Relaxed structures: V2Sn

Biaxial strain was applied to V2Sn in the (001) plane. Positive strain is tensile. The atoms and the rest of the lattice relaxed, so that the only stress is the imposed one.

V2Sn (I4/mmm), relaxed in r2SCAN (VASP):
{"group": "I4/mmm", "cell": {"a": 3.257, "c": 8.882}, "sites": [["Sn", "2a", 0, 0, 0], ["V", "4e", 0, 0, 0.3142]]}

V2Sn (I4/mmm), relaxed in PBEsol (VASP):
{"group": "I4/mmm", "cell": {"a": 3.231, "c": 8.843}, "sites": [["Sn", "2a", 0, 0, 0], ["V", "4e", 0, 0, 0.3133]]}

V2Sn (I4/mmm), relaxed in mBEEF (VASP):
{"group": "I4/mmm", "cell": {"a": 3.232, "c": 8.929}, "sites": [["Sn", "2a", 0, 0, 0], ["V", "4e", 0, 0, 0.3129]]}

V2Sn (I4/mmm), +1.5% biaxial strain in the (001) plane, relaxed in r2SCAN (VASP):
{"group": "I4/mmm", "cell": {"a": 3.306, "c": 8.752}, "sites": [["Sn", "2a", 0, 0, 0], ["V", "4e", 0, 0, 0.3167]]}

V2Sn (I4/mmm), +1.5% biaxial strain in the (001) plane, relaxed in PBEsol (VASP):
{"group": "I4/mmm", "cell": {"a": 3.279, "c": 8.728}, "sites": [["Sn", "2a", 0, 0, 0], ["V", "4e", 0, 0, 0.3152]]}

V2Sn (I4/mmm), +1.5% biaxial strain in the (001) plane, relaxed in mBEEF (VASP):
{"group": "I4/mmm", "cell": {"a": 3.281, "c": 8.693}, "sites": [["Sn", "2a", 0, 0, 0], ["V", "4e", 0, 0, 0.318]]}

V2Sn (I4/mmm), +3% biaxial strain in the (001) plane, relaxed in r2SCAN (VASP):
{"group": "I4/mmm", "cell": {"a": 3.355, "c": 8.623}, "sites": [["Sn", "2a", 0, 0, 0], ["V", "4e", 0, 0, 0.3196]]}

V2Sn (I4/mmm), +3% biaxial strain in the (001) plane, relaxed in PBEsol (VASP):
{"group": "I4/mmm", "cell": {"a": 3.327, "c": 8.603}, "sites": [["Sn", "2a", 0, 0, 0], ["V", "4e", 0, 0, 0.318]]}

V2Sn (I4/mmm), +3% biaxial strain in the (001) plane, relaxed in mBEEF (VASP):
{"group": "I4/mmm", "cell": {"a": 3.329, "c": 8.587}, "sites": [["Sn", "2a", 0, 0, 0], ["V", "4e", 0, 0, 0.3197]]}

V2Sn (I4/mmm), +4.5% biaxial strain in the (001) plane, relaxed in r2SCAN (VASP):
{"group": "I4/mmm", "cell": {"a": 3.404, "c": 8.51}, "sites": [["Sn", "2a", 0, 0, 0], ["V", "4e", 0, 0, 0.3222]]}

V2Sn (I4/mmm), +4.5% biaxial strain in the (001) plane, relaxed in PBEsol (VASP):
{"group": "I4/mmm", "cell": {"a": 3.376, "c": 8.486}, "sites": [["Sn", "2a", 0, 0, 0], ["V", "4e", 0, 0, 0.3208]]}

V2Sn (I4/mmm), +4.5% biaxial strain in the (001) plane, relaxed in mBEEF (VASP):
{"group": "I4/mmm", "cell": {"a": 3.378, "c": 8.45}, "sites": [["Sn", "2a", 0, 0, 0], ["V", "4e", 0, 0, 0.3231]]}

V2Sn (I4/mmm), +4.5% biaxial strain in the (001) plane, other dimensions held, relaxed in r2SCAN (VASP):
{"group": "I4/mmm", "cell": {"a": 3.404, "c": 8.881}, "sites": [["Sn", "2a", 0, 0, 0], ["V", "4e", 0, 0, 0.3165]]}

V2Sn (I4/mmm), +4.5% biaxial strain in the (001) plane, other dimensions held, relaxed in PBEsol (VASP):
{"group": "I4/mmm", "cell": {"a": 3.376, "c": 8.843}, "sites": [["Sn", "2a", 0, 0, 0], ["V", "4e", 0, 0, 0.3149]]}

V2Sn (I4/mmm), +4.5% biaxial strain in the (001) plane, other dimensions held, relaxed in mBEEF (VASP):
{"group": "I4/mmm", "cell": {"a": 3.378, "c": 8.93}, "sites": [["Sn", "2a", 0, 0, 0], ["V", "4e", 0, 0, 0.314]]}
